Relaxed structures: SrPbHf2O6

In SrPbHf2O6, every Pb atom was replaced by Ca or Ba. Each began in the structure of SrPbHf2O6, and the atoms and the lattice relaxed within its symmetry.

SrPbHf2O6 (P4/mmm), unstable to distortion according to a learned potential, relaxed in PBE (VASP):
{"group": "P4/mmm", "cell": {"a": 4.144, "c": 8.293}, "sites": [["Hf", "2h", 0.5, 0.5, 0.249], ["O", "1c", 0.5, 0.5, 0], ["O", "1d", 0.5, 0.5, 0.5], ["O", "4i", 0, 0.5, 0.2443], ["Pb", "1b", 0, 0, 0.5], ["Sr", "1a", 0, 0, 0]]}

SrCaHf2O6 (P4/mmm), unstable to distortion according to a learned potential, relaxed in PBE (VASP):
{"group": "P4/mmm", "cell": {"a": 4.12, "c": 8.239}, "sites": [["Ca", "1b", 0, 0, 0.5], ["Hf", "2h", 0.5, 0.5, 0.2522], ["O", "1c", 0.5, 0.5, 0], ["O", "1d", 0.5, 0.5, 0.5], ["O", "4i", 0, 0.5, 0.254], ["Sr", "1a", 0, 0, 0]]}

SrCaHf2O6 (P4/mmm), held on the lattice of SrPbHf2O6, relaxed in PBE (VASP):
{"group": "P4/mmm", "cell": {"a": 4.144, "c": 8.293}, "sites": [["Ca", "1b", 0, 0, 0.5], ["Hf", "2h", 0.5, 0.5, 0.2523], ["O", "1c", 0.5, 0.5, 0], ["O", "1d", 0.5, 0.5, 0.5], ["O", "4i", 0, 0.5, 0.2539], ["Sr", "1a", 0, 0, 0]]}
